Crystal record: Hf4PdCu (P4/mmm)

The starting structure is a calculated one from the Open Quantum Materials Database.

How was it computed?
We optimised the atoms and lattice with plane-wave r2SCAN in our DFT code, keeping the symmetry. For comparison we relaxed it with the hybrid HSE06 (our DFT code).

Computing times, on virtual CPUs of a shared AMD EPYC server
Method | k-points | One run
r2SCAN (our DFT code) | 13×13×4 | 64 s on 1 CPU
LAK (VASP) | 13×13×4 | not given
TM (VASP) | 13×13×4 | not given
HSE06 (our DFT code) | 11×11×3 | 83 s on 8 CPUs
One run is the wall time to compute the 6-atom cell from scratch, at fixed geometry with those k-points, plus any analysis of its bands, orbitals and charges, which differs between methods.

The plasma energy is the unscreened one, from the bands' slopes on the Fermi surface, which was sampled on a fine grid of its own, and not on the k-mesh. It is not the plasmon's energy, which is shifted by transitions between bands. Among metals that have been measured, Drude fits to optical data mostly come within 10% of such values for simple and noble metals. They are up to about 40% lower for transition metals and their compounds, and lower still for strongly correlated ones. The mean over directions is a root mean square, and can be far from the value in any one direction: here the values in the basal plane and along c differ by a factor of up to 1.5. Spin-orbit coupling can matter with Hf: in tests on metals with 5d elements, it lowered the plasma energy by 5% typically and 17% at most. The resistivity is only the part that phonons cause in a perfect, ordered crystal, by the Boltzmann equation with harmonic phonons and no thermal expansion. In tests, half of 74 compounds measured 1.1 to 2 times r2SCAN's value, or 1.2 to 2.1 times PBEsol's, in part from their defects. A quarter measured more, carbides often several times as much, and a few about a third less than was computed. Spin-orbit coupling is left out, and can matter with Hf: in tests with Ta, W, Re, Ir and Pt, leaving it out put the resistivity 4 to 36% low. The mean over directions is the inverse of the mean conductivity, and is near a polycrystal's value. HSE06 tends to make a metal's bands too wide and its moments too large, so a GGA is often nearer to measurement.

Where are the atoms?
{"space_group": "P4/mmm (No. 123)", "abc_angstrom": [3.198, 3.198, 11.096], "angles": [90, 90, 90], "sites": [["Cu", "1d", 0.5, 0.5, 0.5], ["Pd", "1a", 0, 0, 0], ["Hf", "2g", 0, 0, 0.3457], ["Hf", "2h", 0.5, 0.5, 0.1606]]}

What does the calculation predict?
Formation energy (eV/atom): r2SCAN gives −0.330, HSE06 gives −0.354
Volume per atom (Å³): r2SCAN gives 18.91, HSE06 gives 19.24
Resistivity from phonons at 300 K (mean over directions), in μΩ cm: r2SCAN gives 32.0
Drude plasma energy (mean over directions), in eV: r2SCAN gives 3.60

It has no band gap in r2SCAN. It has none in HSE06 either.

What is known of its stability?
At 0 K, r2SCAN finds no imaginary vibration in a supercell of 192 atoms.